Relaxed structures: HfZr3O8

The Zr and Hf atoms of HfZr3O8 were arranged in different patterns on the sites that they share. All patterns used one cell of 24 atoms with 8 of these sites, and the atoms and the lattice relaxed.

HfZr3O8 (Cmmm), relaxed in PBE:
{"group": "Cmmm", "cell": {"a": 6.92, "b": 6.928, "c": 6.515}, "sites": [["Hf", "2b", 0, 0.5, 0], ["O", "4g", 0.1952, 0, 0], ["O", "4h", 0.1942, 0, 0.5], ["O", "8n", 0, 0.306, 0.2486], ["Zr", "2c", 0, 0.5, 0.5], ["Zr", "4k", 0, 0, 0.2496]]}

HfZr3O8 (Pmm2), relaxed in PBE:
{"group": "Pmm2", "cell": {"a": 6.924, "b": 6.924, "c": 6.515}, "sites": [["Hf", "1a", 0, 0, 0.2502], ["Hf", "1c", 0.5, 0, 0.4998], ["O", "2e", 0.3052, 0, 0.2514], ["O", "2e", 0.306, 0, 0.7486], ["O", "2f", 0.1942, 0.5, 0.7501], ["O", "2f", 0.1944, 0.5, 0.25], ["O", "2g", 0, 0.1938, 0.0014], ["O", "2g", 0, 0.194, 0.4986], ["O", "2h", 0.5, 0.3048, 0.5], ["O", "2h", 0.5, 0.3056, 0.9999], ["Zr", "1a", 0, 0, 0.7498], ["Zr", "1b", 0, 0.5, 0.0002], ["Zr", "1b", 0, 0.5, 0.4998], ["Zr", "1c", 0.5, 0, 0.0001], ["Zr", "1d", 0.5, 0.5, 0.2502], ["Zr", "1d", 0.5, 0.5, 0.7498]]}

HfZr3O8 (Pmmm), relaxed in PBE:
{"group": "Pmmm", "cell": {"a": 3.257, "b": 6.921, "c": 6.928}, "sites": [["Hf", "1g", 0, 0.5, 0.5], ["O", "2m", 0, 0.3058, 0], ["O", "2n", 0, 0.1952, 0.5], ["O", "2s", 0.5, 0, 0.1944], ["O", "2t", 0.5, 0.5, 0.3064], ["Zr", "1a", 0, 0, 0], ["Zr", "1d", 0.5, 0, 0.5], ["Zr", "1f", 0.5, 0.5, 0]]}
